Relaxed structures: GaSnBi

Films of GaSnBi were cut with (100) or (110) faces. Each has the bulk's composition, and bare surfaces. The in-plane lattice was held at the bulk's, and all atoms relaxed.

GaSnBi (I4mm), relaxed in PBEsol:
{"group": "I4mm", "cell": {"a": 3.439, "c": 12.706}, "sites": [["Bi", "2a", 0, 0, 0.339], ["Ga", "2a", 0, 0, 0.9988], ["Sn", "2a", 0, 0, 0.6432]]}

GaSnBi (I4mm), relaxed in r2SCAN+SOC:
{"group": "I4mm", "cell": {"a": 3.556, "c": 12.406}, "sites": [["Bi", "2a", 0, 0, 0.3456], ["Ga", "2a", 0, 0, 0.0006], ["Sn", "2a", 0, 0, 0.6348]]}

The (100) surface of GaSnBi (I4mm), 12.0 Å film, relaxed in r2SCAN:
21
Lattice="3.4746 0 0 0 12.8528 0 0 0 23.318" pbc="T T F"
Sn 1.737 11.39 6.541
Bi 1.737 1.882 6.678
Ga 1.737 6.4 7.007
Bi 0 8.745 7.905
Sn 0 4.324 8.301
Ga 0 0.022 8.367
Sn 1.737 10.904 9.75
Ga 1.737 6.561 9.751
Bi 1.737 1.987 9.944
Sn 0 4.952 11.659
Bi 0 8.218 11.659
Ga 0 12.638 11.659
Bi 1.737 1.987 13.374
Ga 1.737 6.561 13.567
Sn 1.737 10.904 13.568
Ga 0 0.022 14.951
Sn 0 4.324 15.017
Bi 0 8.745 15.413
Ga 1.737 6.4 16.311
Bi 1.737 1.882 16.64
Sn 1.737 11.39 16.777

The (100) surface of GaSnBi (I4mm), 12.0 Å film, relaxed in PBEsol:
21
Lattice="3.4391 0 0 0 12.7062 0 0 0 23.318" pbc="T T F"
Bi 1.72 1.81 6.703
Sn 1.72 11.205 6.665
Ga 1.72 6.396 6.969
Bi 0 8.639 8.071
Sn 0 4.277 8.176
Ga 0 0.015 8.492
Ga 1.72 6.38 9.779
Bi 1.72 2.085 9.968
Sn 1.72 10.77 9.953
Sn 0 4.768 11.659
Bi 0 8.151 11.659
Ga 0 12.68 11.659
Bi 1.72 2.085 13.35
Sn 1.72 10.77 13.365
Ga 1.72 6.38 13.539
Ga 0 0.015 14.826
Sn 0 4.277 15.142
Bi 0 8.639 15.247
Ga 1.72 6.396 16.349
Bi 1.72 1.81 16.615
Sn 1.72 11.205 16.653

The (110) surface of GaSnBi (I4mm), 12.2 Å film, relaxed in r2SCAN:
15
Lattice="4.9138 0 0 -2.4569 6.4264 0 0 0 22.7279" pbc="T T F"
Bi 2.457 4.648 6.42
Sn 0 1.534 6.49
Ga 2.457 0.237 6.584
Bi 0 4.238 8.359
Sn 2.457 1.663 9.133
Ga 2.457 6.385 9.062
Sn 0 2.142 11.364
Bi 2.457 4.433 11.364
Ga 0 6.206 11.364
Sn 2.457 1.663 13.595
Ga 2.457 6.385 13.666
Bi 0 4.238 14.369
Ga 2.457 0.237 16.144
Sn 0 1.534 16.238
Bi 2.457 4.648 16.308

The (110) surface of GaSnBi (I4mm), 12.2 Å film, relaxed in PBEsol:
15
Lattice="4.8636 0 0 -2.4318 6.3531 0 0 0 22.7279" pbc="T T F"
Ga 2.432 0.018 6.547
Bi 2.432 4.459 6.612
Sn 0 1.711 6.66
Bi 0 4.245 8.806
Sn 2.432 1.807 8.918
Ga 2.432 6.327 9.039
Sn 0 1.889 11.364
Bi 2.432 4.29 11.364
Ga 0 6.305 11.364
Ga 2.432 6.327 13.689
Sn 2.432 1.807 13.809
Bi 0 4.245 13.922
Sn 0 1.711 16.068
Bi 2.432 4.459 16.116
Ga 2.432 0.018 16.181

The (110) surface of GaSnBi (I4mm), 12.2 Å film, relaxed in r2SCAN+SOC:
15
Lattice="5.0374 0 0 -2.5187 6.1855 0 0 0 22.7279" pbc="T T F"
Sn 0 1.472 6.404
Bi 2.519 4.365 6.352
Ga 2.519 0.326 6.533
Bi 0 4.117 8.289
Ga 0 0.025 9.001
Sn 2.519 1.6 9.152
Sn 0 1.982 11.364
Bi 2.519 4.255 11.364
Ga 0 5.89 11.364
Sn 2.519 1.6 13.576
Ga 0 0.025 13.726
Bi 0 4.117 14.439
Ga 2.519 0.326 16.195
Sn 0 1.472 16.324
Bi 2.519 4.365 16.376
